Computed properties of Ag2SnAsP (P2/c)

Ag2SnAsP was built from Cu2SnP2 (P-3m1) by replacing Cu by Ag, then making a 2 + 2 superlattice of P and As (11-20) planes (on the ordered crystal's own axes).

Method
Structure relaxed by r2SCAN in the program VASP. Also run on that structure: the hybrid HSE06 (VASP). Relaxed separately: PBEsol (VASP).

Computing times, on virtual CPUs of a shared AMD EPYC server
Method | k-points | One run
r2SCAN (VASP) | 5×5×4 | not given
r2SCAN (GPAW) | 5×5×4 | 11 min on 8 CPUs
PBEsol (VASP) | 5×5×4 | not given
OFR2 (VASP) | 5×5×4 | not given
HSE06 (VASP) | 6×6×4 | not given
One run is the wall time to compute the 20-atom cell from scratch, at fixed geometry with those k-points, plus any analysis of its bands, orbitals and charges, which differs between methods. HSE06 (VASP) takes its exact exchange from every second k-point along each axis.

The formation energy's elemental references include orthorhombic P. HSE06 tends to make a metal's bands too wide and its moments too large, so a GGA is often nearer to measurement. The density of states is a broadened average over interpolated bands, and can be 20% or more from the value at the Fermi level itself. A review of the runs doubts the density of states from r2SCAN (VASP), PBEsol (VASP) and OFR2 (VASP), as the k-mesh, or the interpolation on it, may be too coarse.

Structure
The crystal is monoclinic (P2/c). Its primitive cell in POSCAR format:
Ag2SnAsP
1.0
-0.0024 -7.0659 0
-7.2691 -0.0024 0
0 0 -8.004
As P Ag Sn
4 4 8 4
Direct
0.334 0.7782 0.9991
0.834 0.7782 0.7509
0.666 0.2218 0.9991
0.166 0.2218 0.7509
0.3334 0.7855 0.5004
0.8334 0.7855 0.2496
0.6666 0.2145 0.5004
0.1666 0.2145 0.2496
0.3254 0.4022 0.0146
0.3456 0.3837 0.4851
0.8456 0.3837 0.2649
0.8254 0.4022 0.7354
0.6746 0.5978 0.0146
0.6544 0.6163 0.4851
0.1544 0.6163 0.2649
0.1746 0.5978 0.7354
0 0 0.0077
0 0 0.4934
0.5 0 0.2566
0.5 0 0.7423

Properties
Property | Method and value
Formation energy (eV/atom) | r2SCAN gives 0.119, PBEsol gives 0.094
Volume per atom (Å³) | r2SCAN gives 20.56, PBEsol gives 20.02
Density of states within 0.4 eV of E_F (states/eV per atom) | r2SCAN gives 0.36, HSE06 gives 0.29, PBEsol gives 0.39

It has no band gap in r2SCAN, and the states at the Fermi level are mainly As p, Ag d and P p. It has none in HSE06 either.

Stability
At 0 K, the machine-learned potential SevenNet-0 finds a vibration that is very soft or unstable. In r2SCAN it is unstable against its elements.